Mn3ZnSSe3 (Pm)

The starting structure is that of MnSe (P6_3mc), with 1/4 of the Mn replaced by Zn and 1/4 of the Se replaced by S in one ordered arrangement.

How was it computed?
Structure relaxed by PBE in the program GPAW. Relaxed separately: the machine-learned potential PET-OMat-S.

Computing times, on virtual CPUs of a shared server
Method | k-points | One run
PBE (GPAW) | 6×9×5 | 5.1 min on 8 CPUs
PET-OMat-S | n/a | under 1 s on 1 CPU
One run is the wall time to compute the 8-atom cell from scratch, at fixed geometry with those k-points, plus any analysis of its bands, orbitals and charges, which differs between methods.

The formation energy's elemental references include antiferromagnetic fcc Mn and the S8 molecule. The spins were started parallel, and another order may lie lower.

What does the calculation predict?
Property | Method and value
Band gap (eV) | PBE gives 0.10
Formation energy (eV/atom) | PBE gives −0.452, PET-OMat-S gives −0.498
Spin moment per atom (μB) | PBE gives 1.87
Volume per atom (Å³) | PBE gives 24.44, PET-OMat-S gives 24.50
Bulk modulus (GPa) | PET-OMat-S gives 52

The PBE gap is so narrow that the bands may be crossed or inverted. Local-orbital PBE in the program SIESTA disagrees on the band gap, giving 0.45 eV.

What is known of its stability?
At 0 K, PET-OMat-S finds no imaginary vibration in a supercell of 32 atoms.

Where are the atoms?
The crystal is monoclinic (Pm). Its primitive cell in POSCAR format:
Mn3ZnSSe3
1.0
6.705 0 -0.0116
0 4.108 0
-0.0124 0 7.0979
S Mn Zn Se
1 3 1 3
Direct
0.1191 0 0.6623
0.5013 0.5 0.1691
0.0083 0.5 0.8224
0.4823 0 0.6645
0.0056 0 0.3431
0.1212 0.5 0.1712
0.6237 0.5 0.8303
0.6345 0 0.3371

Zn has 1 S at 2.39 and 3 Se at 2.49 to 2.51 Å.